Relaxed structures: Cd4ZnS2Te3

In Cd4ZnS2Te3, every Cd atom was replaced by Mg, Hg or Pb. Each began in the structure of Cd4ZnS2Te3, and the atoms and the lattice relaxed within its symmetry.

Cd4ZnS2Te3 (R3m), relaxed in r2SCAN (our DFT code):
{"group": "R3m", "cell": {"a": 4.377, "c": 53.791}, "sites": [["Cd", "3a", 0, 0, 0.2008], ["Cd", "3a", 0, 0, 0.3995], ["Cd", "3a", 0, 0, 0.5942], ["Cd", "3a", 0, 0, 0.8069], ["S", "3a", 0, 0, 0.1534], ["S", "3a", 0, 0, 0.5471], ["Te", "3a", 0, 0, 0.3471], ["Te", "3a", 0, 0, 0.7542], ["Te", "3a", 0, 0, 0.9488], ["Zn", "3a", 0, 0, 0.9979]]}

Cd4ZnS2Te3 (R3m), relaxed in PBEsol (our DFT code):
{"group": "R3m", "cell": {"a": 4.335, "c": 53.295}, "sites": [["Cd", "3a", 0, 0, 0.1931], ["Cd", "3a", 0, 0, 0.4059], ["Cd", "3a", 0, 0, 0.6005], ["Cd", "3a", 0, 0, 0.7992], ["S", "3a", 0, 0, 0.453], ["S", "3a", 0, 0, 0.8467], ["Te", "3a", 0, 0, 0.0512], ["Te", "3a", 0, 0, 0.2457], ["Te", "3a", 0, 0, 0.6528], ["Zn", "3a", 0, 0, 0.002]]}

Cd4ZnS2Te3 (R3m), relaxed in r2SCAN+rVV10 (our DFT code):
{"group": "R3m", "cell": {"a": 4.352, "c": 53.504}, "sites": [["Cd", "3a", 0, 0, 0.193], ["Cd", "3a", 0, 0, 0.4059], ["Cd", "3a", 0, 0, 0.6005], ["Cd", "3a", 0, 0, 0.7991], ["S", "3a", 0, 0, 0.4531], ["S", "3a", 0, 0, 0.8466], ["Te", "3a", 0, 0, 0.0512], ["Te", "3a", 0, 0, 0.2456], ["Te", "3a", 0, 0, 0.6529], ["Zn", "3a", 0, 0, 0.002]]}

Cd4ZnS2Te3 (R3m), relaxed in PBE0 (our DFT code):
{"group": "R3m", "cell": {"a": 4.38, "c": 53.872}, "sites": [["Cd", "3a", 0, 0, 0.2007], ["Cd", "3a", 0, 0, 0.3996], ["Cd", "3a", 0, 0, 0.5942], ["Cd", "3a", 0, 0, 0.8068], ["S", "3a", 0, 0, 0.1534], ["S", "3a", 0, 0, 0.5471], ["Te", "3a", 0, 0, 0.3473], ["Te", "3a", 0, 0, 0.7542], ["Te", "3a", 0, 0, 0.9487], ["Zn", "3a", 0, 0, 0.998]]}

Cd4ZnS2Te3 (R3m), relaxed in HSE06 (our DFT code):
{"group": "R3m", "cell": {"a": 4.385, "c": 53.918}, "sites": [["Cd", "3a", 0, 0, 0.1932], ["Cd", "3a", 0, 0, 0.4057], ["Cd", "3a", 0, 0, 0.6004], ["Cd", "3a", 0, 0, 0.7993], ["S", "3a", 0, 0, 0.4528], ["S", "3a", 0, 0, 0.8466], ["Te", "3a", 0, 0, 0.0513], ["Te", "3a", 0, 0, 0.2458], ["Te", "3a", 0, 0, 0.6527], ["Zn", "3a", 0, 0, 0.002]]}

Cd4ZnS2Te3 (R3m), relaxed in LDA (CP2K):
{"group": "R3m", "cell": {"a": 4.314, "c": 52.983}, "sites": [["Cd", "3a", 0, 0, 0.2008], ["Cd", "3a", 0, 0, 0.3994], ["Cd", "3a", 0, 0, 0.5943], ["Cd", "3a", 0, 0, 0.8069], ["S", "3a", 0, 0, 0.1532], ["S", "3a", 0, 0, 0.547], ["Te", "3a", 0, 0, 0.3471], ["Te", "3a", 0, 0, 0.7542], ["Te", "3a", 0, 0, 0.949], ["Zn", "3a", 0, 0, 0.9981]]}

Mg4ZnS2Te3 (R3m), relaxed in r2SCAN (our DFT code):
{"group": "R3m", "cell": {"a": 4.288, "c": 52.84}, "sites": [["Mg", "3a", 0, 0, 0.2004], ["Mg", "3a", 0, 0, 0.4008], ["Mg", "3a", 0, 0, 0.5926], ["Mg", "3a", 0, 0, 0.8082], ["S", "3a", 0, 0, 0.1541], ["S", "3a", 0, 0, 0.5463], ["Te", "3a", 0, 0, 0.3478], ["Te", "3a", 0, 0, 0.7554], ["Te", "3a", 0, 0, 0.9472], ["Zn", "3a", 0, 0, 0.9972]]}

Mg4ZnS2Te3 (R3m), relaxed in PBEsol (our DFT code):
{"group": "R3m", "cell": {"a": 4.266, "c": 52.648}, "sites": [["Mg", "3a", 0, 0, 0.2005], ["Mg", "3a", 0, 0, 0.4006], ["Mg", "3a", 0, 0, 0.5925], ["Mg", "3a", 0, 0, 0.8084], ["S", "3a", 0, 0, 0.154], ["S", "3a", 0, 0, 0.5461], ["Te", "3a", 0, 0, 0.3476], ["Te", "3a", 0, 0, 0.7556], ["Te", "3a", 0, 0, 0.9475], ["Zn", "3a", 0, 0, 0.9972]]}

Mg4ZnS2Te3 (R3m), relaxed in r2SCAN+rVV10 (our DFT code):
{"group": "R3m", "cell": {"a": 4.271, "c": 52.664}, "sites": [["Mg", "3a", 0, 0, 0.1917], ["Mg", "3a", 0, 0, 0.4074], ["Mg", "3a", 0, 0, 0.5993], ["Mg", "3a", 0, 0, 0.7996], ["S", "3a", 0, 0, 0.4538], ["S", "3a", 0, 0, 0.846], ["Te", "3a", 0, 0, 0.0527], ["Te", "3a", 0, 0, 0.2445], ["Te", "3a", 0, 0, 0.6522], ["Zn", "3a", 0, 0, 0.0028]]}

Mg4ZnS2Te3 (R3m), relaxed in PBE0 (our DFT code):
{"group": "R3m", "cell": {"a": 4.289, "c": 52.868}, "sites": [["Mg", "3a", 0, 0, 0.2003], ["Mg", "3a", 0, 0, 0.4009], ["Mg", "3a", 0, 0, 0.5925], ["Mg", "3a", 0, 0, 0.8083], ["S", "3a", 0, 0, 0.1541], ["S", "3a", 0, 0, 0.5462], ["Te", "3a", 0, 0, 0.348], ["Te", "3a", 0, 0, 0.7555], ["Te", "3a", 0, 0, 0.947], ["Zn", "3a", 0, 0, 0.9972]]}

Mg4ZnS2Te3 (R3m), relaxed in HSE06 (our DFT code):
{"group": "R3m", "cell": {"a": 4.291, "c": 52.885}, "sites": [["Mg", "3a", 0, 0, 0.1917], ["Mg", "3a", 0, 0, 0.4075], ["Mg", "3a", 0, 0, 0.5991], ["Mg", "3a", 0, 0, 0.7997], ["S", "3a", 0, 0, 0.4538], ["S", "3a", 0, 0, 0.8459], ["Te", "3a", 0, 0, 0.053], ["Te", "3a", 0, 0, 0.2445], ["Te", "3a", 0, 0, 0.652], ["Zn", "3a", 0, 0, 0.0028]]}

Hg4ZnS2Te3 (R3m), relaxed in r2SCAN (our DFT code):
{"group": "R3m", "cell": {"a": 4.399, "c": 53.992}, "sites": [["Hg", "3a", 0, 0, 0.201], ["Hg", "3a", 0, 0, 0.3989], ["Hg", "3a", 0, 0, 0.5946], ["Hg", "3a", 0, 0, 0.8064], ["S", "3a", 0, 0, 0.1533], ["S", "3a", 0, 0, 0.5476], ["Te", "3a", 0, 0, 0.3469], ["Te", "3a", 0, 0, 0.7538], ["Te", "3a", 0, 0, 0.9493], ["Zn", "3a", 0, 0, 0.9981]]}

Hg4ZnS2Te3 (R3m), relaxed in PBEsol (our DFT code):
{"group": "R3m", "cell": {"a": 4.357, "c": 53.563}, "sites": [["Hg", "3a", 0, 0, 0.201], ["Hg", "3a", 0, 0, 0.3989], ["Hg", "3a", 0, 0, 0.5945], ["Hg", "3a", 0, 0, 0.8065], ["S", "3a", 0, 0, 0.1533], ["S", "3a", 0, 0, 0.5475], ["Te", "3a", 0, 0, 0.347], ["Te", "3a", 0, 0, 0.7539], ["Te", "3a", 0, 0, 0.9493], ["Zn", "3a", 0, 0, 0.9982]]}

Hg4ZnS2Te3 (R3m), relaxed in r2SCAN+rVV10 (our DFT code):
{"group": "R3m", "cell": {"a": 4.37, "c": 53.662}, "sites": [["Hg", "3a", 0, 0, 0.1934], ["Hg", "3a", 0, 0, 0.4055], ["Hg", "3a", 0, 0, 0.6011], ["Hg", "3a", 0, 0, 0.7989], ["S", "3a", 0, 0, 0.4526], ["S", "3a", 0, 0, 0.8467], ["Te", "3a", 0, 0, 0.0508], ["Te", "3a", 0, 0, 0.246], ["Te", "3a", 0, 0, 0.6531], ["Zn", "3a", 0, 0, 0.0019]]}

Hg4ZnS2Te3 (R3m), relaxed in PBE0 (our DFT code):
{"group": "R3m", "cell": {"a": 4.404, "c": 53.762}, "sites": [["Hg", "3a", 0, 0, 0.1942], ["Hg", "3a", 0, 0, 0.405], ["Hg", "3a", 0, 0, 0.6007], ["Hg", "3a", 0, 0, 0.7992], ["S", "3a", 0, 0, 0.4523], ["S", "3a", 0, 0, 0.8468], ["Te", "3a", 0, 0, 0.0509], ["Te", "3a", 0, 0, 0.2464], ["Te", "3a", 0, 0, 0.6527], ["Zn", "3a", 0, 0, 0.0017]]}

Hg4ZnS2Te3 (R3m), relaxed in HSE06 (our DFT code):
{"group": "R3m", "cell": {"a": 4.406, "c": 53.867}, "sites": [["Hg", "3a", 0, 0, 0.2008], ["Hg", "3a", 0, 0, 0.3993], ["Hg", "3a", 0, 0, 0.5949], ["Hg", "3a", 0, 0, 0.8059], ["S", "3a", 0, 0, 0.1532], ["S", "3a", 0, 0, 0.5477], ["Te", "3a", 0, 0, 0.3473], ["Te", "3a", 0, 0, 0.7536], ["Te", "3a", 0, 0, 0.9491], ["Zn", "3a", 0, 0, 0.9982]]}

Pb4ZnS2Te3 (R3m), unstable to distortion according to a learned potential, relaxed in r2SCAN (our DFT code):
{"group": "R3m", "cell": {"a": 4.314, "c": 69.897}, "sites": [["Pb", "3a", 0, 0, 0.2006], ["Pb", "3a", 0, 0, 0.3941], ["Pb", "3a", 0, 0, 0.5994], ["Pb", "3a", 0, 0, 0.8026], ["S", "3a", 0, 0, 0.1538], ["S", "3a", 0, 0, 0.5518], ["Te", "3a", 0, 0, 0.3416], ["Te", "3a", 0, 0, 0.752], ["Te", "3a", 0, 0, 0.9571], ["Zn", "3a", 0, 0, 0.997]]}

Pb4ZnS2Te3 (R3m), unstable to distortion according to a learned potential, relaxed in PBEsol (our DFT code):
{"group": "R3m", "cell": {"a": 4.292, "c": 67.815}, "sites": [["Pb", "3a", 0, 0, 0.2002], ["Pb", "3a", 0, 0, 0.3939], ["Pb", "3a", 0, 0, 0.5986], ["Pb", "3a", 0, 0, 0.8024], ["S", "3a", 0, 0, 0.1541], ["S", "3a", 0, 0, 0.5519], ["Te", "3a", 0, 0, 0.3422], ["Te", "3a", 0, 0, 0.7526], ["Te", "3a", 0, 0, 0.957], ["Zn", "3a", 0, 0, 0.9971]]}

Pb4ZnS2Te3 (R3m), unstable to distortion according to a learned potential, relaxed in r2SCAN+rVV10 (our DFT code):
{"group": "R3m", "cell": {"a": 4.274, "c": 69.18}, "sites": [["Pb", "3a", 0, 0, 0.2004], ["Pb", "3a", 0, 0, 0.3938], ["Pb", "3a", 0, 0, 0.599], ["Pb", "3a", 0, 0, 0.8023], ["S", "3a", 0, 0, 0.154], ["S", "3a", 0, 0, 0.5521], ["Te", "3a", 0, 0, 0.342], ["Te", "3a", 0, 0, 0.7522], ["Te", "3a", 0, 0, 0.9573], ["Zn", "3a", 0, 0, 0.997]]}

Pb4ZnS2Te3 (R3m), unstable to distortion according to a learned potential, relaxed in PBE0 (our DFT code):
{"group": "R3m", "cell": {"a": 4.327, "c": 70.189}, "sites": [["Pb", "3a", 0, 0, 0.2008], ["Pb", "3a", 0, 0, 0.3944], ["Pb", "3a", 0, 0, 0.5996], ["Pb", "3a", 0, 0, 0.8028], ["S", "3a", 0, 0, 0.1535], ["S", "3a", 0, 0, 0.5515], ["Te", "3a", 0, 0, 0.3416], ["Te", "3a", 0, 0, 0.7519], ["Te", "3a", 0, 0, 0.9569], ["Zn", "3a", 0, 0, 0.9971]]}

Pb4ZnS2Te3 (R3m), unstable to distortion according to a learned potential, relaxed in HSE06 (our DFT code):
{"group": "R3m", "cell": {"a": 4.337, "c": 69.864}, "sites": [["Pb", "3a", 0, 0, 0.1972], ["Pb", "3a", 0, 0, 0.4005], ["Pb", "3a", 0, 0, 0.6056], ["Pb", "3a", 0, 0, 0.7993], ["S", "3a", 0, 0, 0.4485], ["S", "3a", 0, 0, 0.8465], ["Te", "3a", 0, 0, 0.0432], ["Te", "3a", 0, 0, 0.248], ["Te", "3a", 0, 0, 0.6583], ["Zn", "3a", 0, 0, 0.0028]]}

Pb4ZnS2Te3 (R3m), unstable to distortion according to a learned potential, relaxed in LDA (CP2K):
{"group": "R3m", "cell": {"a": 4.2, "c": 67.763}, "sites": [["Pb", "3a", 0, 0, 0.1975], ["Pb", "3a", 0, 0, 0.4015], ["Pb", "3a", 0, 0, 0.6059], ["Pb", "3a", 0, 0, 0.7998], ["S", "3a", 0, 0, 0.4479], ["S", "3a", 0, 0, 0.8456], ["Te", "3a", 0, 0, 0.0432], ["Te", "3a", 0, 0, 0.2475], ["Te", "3a", 0, 0, 0.6577], ["Zn", "3a", 0, 0, 0.0033]]}

Hg4ZnS2Te3 (R3m), held on the lattice of Cd4ZnS2Te3, relaxed in r2SCAN (our DFT code):
{"group": "R3m", "cell": {"a": 4.377, "c": 53.794}, "sites": [["Hg", "3a", 0, 0, 0.1935], ["Hg", "3a", 0, 0, 0.4055], ["Hg", "3a", 0, 0, 0.6012], ["Hg", "3a", 0, 0, 0.7989], ["S", "3a", 0, 0, 0.4525], ["S", "3a", 0, 0, 0.8467], ["Te", "3a", 0, 0, 0.0507], ["Te", "3a", 0, 0, 0.2461], ["Te", "3a", 0, 0, 0.6531], ["Zn", "3a", 0, 0, 0.0018]]}

Hg4ZnS2Te3 (R3m), held on the lattice of Cd4ZnS2Te3, relaxed in PBEsol (our DFT code):
{"group": "R3m", "cell": {"a": 4.335, "c": 53.294}, "sites": [["Hg", "3a", 0, 0, 0.2011], ["Hg", "3a", 0, 0, 0.3989], ["Hg", "3a", 0, 0, 0.5944], ["Hg", "3a", 0, 0, 0.8066], ["S", "3a", 0, 0, 0.1532], ["S", "3a", 0, 0, 0.5474], ["Te", "3a", 0, 0, 0.3469], ["Te", "3a", 0, 0, 0.754], ["Te", "3a", 0, 0, 0.9493], ["Zn", "3a", 0, 0, 0.9982]]}

Hg4ZnS2Te3 (R3m), held on the lattice of Cd4ZnS2Te3, relaxed in r2SCAN+rVV10 (our DFT code):
{"group": "R3m", "cell": {"a": 4.352, "c": 53.505}, "sites": [["Hg", "3a", 0, 0, 0.2012], ["Hg", "3a", 0, 0, 0.3988], ["Hg", "3a", 0, 0, 0.5944], ["Hg", "3a", 0, 0, 0.8067], ["S", "3a", 0, 0, 0.1533], ["S", "3a", 0, 0, 0.5473], ["Te", "3a", 0, 0, 0.3469], ["Te", "3a", 0, 0, 0.7541], ["Te", "3a", 0, 0, 0.9493], ["Zn", "3a", 0, 0, 0.9982]]}

Hg4ZnS2Te3 (R3m), held on the lattice of Cd4ZnS2Te3, relaxed in PBE0 (our DFT code):
{"group": "R3m", "cell": {"a": 4.38, "c": 53.873}, "sites": [["Hg", "3a", 0, 0, 0.2007], ["Hg", "3a", 0, 0, 0.3991], ["Hg", "3a", 0, 0, 0.5949], ["Hg", "3a", 0, 0, 0.8057], ["S", "3a", 0, 0, 0.1532], ["S", "3a", 0, 0, 0.5477], ["Te", "3a", 0, 0, 0.3474], ["Te", "3a", 0, 0, 0.7537], ["Te", "3a", 0, 0, 0.9492], ["Zn", "3a", 0, 0, 0.9982]]}

Hg4ZnS2Te3 (R3m), held on the lattice of Cd4ZnS2Te3, relaxed in HSE06 (our DFT code):
{"group": "R3m", "cell": {"a": 4.385, "c": 53.919}, "sites": [["Hg", "3a", 0, 0, 0.1941], ["Hg", "3a", 0, 0, 0.4052], ["Hg", "3a", 0, 0, 0.6009], ["Hg", "3a", 0, 0, 0.7992], ["S", "3a", 0, 0, 0.4523], ["S", "3a", 0, 0, 0.8468], ["Te", "3a", 0, 0, 0.0508], ["Te", "3a", 0, 0, 0.2463], ["Te", "3a", 0, 0, 0.6527], ["Zn", "3a", 0, 0, 0.0018]]}
